Relaxed structures: Au

In pure Au, one Au atom in 27 was replaced by Si or Ru. All runs used one cell of 27 atoms, in which the atoms and the lattice relaxed.

Si substituting for Au in Au (Fm-3m), 1 in 27, relaxed in r2SCAN:
{"group": "Fm-3m", "cell": {"a": 12.358}, "sites": [["Au", "24e", 0, 0, 0.3339], ["Au", "32f", 0.1668, 0.1668, 0.3332], ["Au", "48h", 0, 0.1649, 0.1649], ["Si", "4a", 0, 0, 0]]}

Si substituting for Au in Au (Fm-3m), 1 in 27, relaxed in PBEsol:
{"group": "Fm-3m", "cell": {"a": 12.232}, "sites": [["Au", "24e", 0, 0, 0.3337], ["Au", "32f", 0.1668, 0.1668, 0.3332], ["Au", "48h", 0, 0.165, 0.165], ["Si", "4a", 0, 0, 0]]}

Ru substituting for Au in Au (Fm-3m), 1 in 27, relaxed in r2SCAN:
{"group": "Fm-3m", "cell": {"a": 12.337}, "sites": [["Au", "24e", 0, 0, 0.3339], ["Au", "32f", "1/6", "1/6", "1/3"], ["Au", "48h", 0, 0.1649, 0.1649], ["Ru", "4a", 0, 0, 0]]}

Ru substituting for Au in Au (Fm-3m), 1 in 27, relaxed in PBEsol:
{"group": "Fm-3m", "cell": {"a": 12.213}, "sites": [["Au", "24e", 0, 0, 0.3337], ["Au", "32f", 0.1667, 0.1667, 0.3333], ["Au", "48h", 0, 0.1651, 0.1651], ["Ru", "4a", 0, 0, 0]]}
